Relaxed structures: Ga2AlBN4

Hydrostatic pressure was applied to Ga2AlBN4. The atoms and the lattice relaxed at each pressure.

Ga2AlBN4 (P3m1), at 2 GPa, relaxed in PBEsol (VASP):
{"group": "P3m1", "cell": {"a": 3.01, "c": 9.885}, "sites": [["Al", "1b", "1/3", "2/3", 0.9998], ["B", "1b", "1/3", "2/3", 0.5116], ["Ga", "1c", "2/3", "1/3", 0.2641], ["Ga", "1c", "2/3", "1/3", 0.7389], ["N", "1b", "1/3", "2/3", 0.1881], ["N", "1b", "1/3", "2/3", 0.6645], ["N", "1c", "2/3", "1/3", 0.4602], ["N", "1c", "2/3", "1/3", 0.9329]]}

Ga2AlBN4 (P3m1), at 4 GPa, relaxed in PBEsol (VASP):
{"group": "P3m1", "cell": {"a": 3.0, "c": 9.862}, "sites": [["Al", "1b", "1/3", "2/3", 0.9999], ["B", "1b", "1/3", "2/3", 0.5114], ["Ga", "1c", "2/3", "1/3", 0.2643], ["Ga", "1c", "2/3", "1/3", 0.739], ["N", "1b", "1/3", "2/3", 0.188], ["N", "1b", "1/3", "2/3", 0.6644], ["N", "1c", "2/3", "1/3", 0.4602], ["N", "1c", "2/3", "1/3", 0.9329]]}

Ga2AlBN4 (P3m1), at 6 GPa, relaxed in PBEsol (VASP):
{"group": "P3m1", "cell": {"a": 2.991, "c": 9.84}, "sites": [["Al", "1b", "1/3", "2/3", 0], ["B", "1b", "1/3", "2/3", 0.5112], ["Ga", "1c", "2/3", "1/3", 0.2644], ["Ga", "1c", "2/3", "1/3", 0.7391], ["N", "1b", "1/3", "2/3", 0.188], ["N", "1b", "1/3", "2/3", 0.6643], ["N", "1c", "2/3", "1/3", 0.4602], ["N", "1c", "2/3", "1/3", 0.9329]]}

Ga2AlBN4 (P3m1), at 8 GPa, relaxed in PBEsol (VASP):
{"group": "P3m1", "cell": {"a": 2.982, "c": 9.819}, "sites": [["Al", "1b", "1/3", "2/3", 0], ["B", "1b", "1/3", "2/3", 0.511], ["Ga", "1c", "2/3", "1/3", 0.2645], ["Ga", "1c", "2/3", "1/3", 0.7392], ["N", "1b", "1/3", "2/3", 0.1879], ["N", "1b", "1/3", "2/3", 0.6642], ["N", "1c", "2/3", "1/3", 0.4602], ["N", "1c", "2/3", "1/3", 0.9328]]}
